Relaxed structures: Bi2Sb2Se3Te3

One point defect at a time was put into Bi2Sb2Se3Te3: Bi-on-Sb antisite (site 1 of 2); Te interstitial; H interstitial. The perfect cell has 30 atoms. Its lattice was held, and the atoms relaxed.

A neutral Bi-on-Sb antisite (site 1 of 2) in Bi2Sb2Se3Te3 (Cm), 30-atom cell, relaxed in PBE+D3(BJ) (VASP):
30
Lattice="0 -7.2849 0 6.3089 3.6424 0 0 2.4283 19.4219" pbc="T T T"
Bi 0 -4.846 1.749
Bi 2.096 -1.215 1.75
Bi 4.213 2.427 1.75
Te 0 -2.428 3.581
Te 4.206 -2.427 3.571
Te 2.103 1.215 3.571
Te 2.104 -3.644 6.278
Te 0 0.001 6.275
Te 4.205 -0.002 6.278
Sb 0 -4.861 8.012
Sb 2.102 -1.218 8.011
Sb 4.207 2.425 8.011
Se 0 -2.437 9.789
Se 4.199 -2.425 9.789
Se 2.11 1.218 9.789
Bi 0 0 11.636
Bi 2.103 -3.643 11.652
Bi 4.206 -0.001 11.652
Se 0 -4.873 13.197
Se 2.09 -1.208 13.197
Se 4.219 2.434 13.197
Te 0 -2.493 15.752
Te 4.149 -2.393 15.752
Te 2.16 1.249 15.752
Sb 2.103 -3.642 17.494
Bi 0 0.001 17.512
Sb 4.206 0.001 17.494
Se 0 -4.841 19.322
Se 2.116 -1.22 19.323
Se 4.193 2.422 19.323

A neutral Te interstitial in Bi2Sb2Se3Te3 (Cm), 30-atom cell, relaxed in PBE+D3(BJ) (VASP):
31
Lattice="0 -7.2849 0 6.3089 3.6424 0 0 2.4283 19.4219" pbc="T T T"
Bi 2.151 -0.977 1.308
Bi 6.291 -0.978 1.282
Bi 4.39 2.7 1.4
Te 0.317 -2.401 3.188
Te 4.195 -2.075 3.165
Te 1.089 0.932 3.499
Te 3.653 1.706 4.076
Te 2.096 -3.722 6.456
Te 4.272 -0.244 6.539
Te 6.297 3.498 6.515
Sb 0.049 -5.001 8.238
Sb 2.093 -1.373 8.227
Sb 4.204 2.274 8.183
Se 4.239 -2.529 9.93
Se 6.307 1.125 9.926
Se 2.158 1.106 9.96
Bi 2.141 -3.722 11.72
Bi 0.038 -0.066 11.73
Bi 4.234 -0.076 11.732
Se 0.057 -4.91 13.266
Se 2.14 -1.273 13.264
Se 4.242 2.389 13.269
Te 0.056 -2.293 15.54
Te 2.166 1.342 15.544
Te 4.285 -2.279 15.561
Sb 2.161 -3.468 17.223
Sb 0.072 0.163 17.24
Sb 4.268 0.168 17.241
Se 0.075 -4.697 18.922
Se 4.247 2.676 18.989
Se 2.24 -1.066 19.054

A neutral H interstitial in Bi2Sb2Se3Te3 (Cm), 30-atom cell, relaxed in PBE+D3(BJ) (VASP):
31
Lattice="0 -7.2849 0 6.3089 3.6424 0 0 2.4283 19.4219" pbc="T T T"
Bi 2.231 -1.076 1.572
Bi 0.052 -4.788 1.688
Bi 4.237 2.541 1.687
Te 0.084 -2.315 3.498
Te 4.218 -2.33 3.512
Te 2.138 1.271 3.508
H 5.257 0.662 4.891
Te 2.017 -3.622 6.3
Te 4.094 -0.005 6.302
Te 6.232 3.645 6.301
Sb 6.218 -1.236 8.03
Sb 4.094 2.446 8.032
Sb 1.913 -1.268 8.095
Se 4.121 -2.418 9.806
Se 2.016 1.228 9.814
Se 6.223 1.219 9.81
Bi 2.026 -3.637 11.671
Bi 4.13 0.015 11.678
Bi 6.221 3.658 11.675
Se 2.017 -1.203 13.215
Se 6.229 -1.206 13.232
Se 4.123 2.44 13.236
Te 0.024 -2.35 15.726
Te 4.225 -2.348 15.73
Te 2.128 1.294 15.734
Sb 0.022 0.078 17.444
Sb 4.235 0.075 17.446
Sb 2.123 -3.56 17.451
Se 4.252 2.527 19.247
Se 0.022 -4.772 19.26
Se 2.132 -1.144 19.252
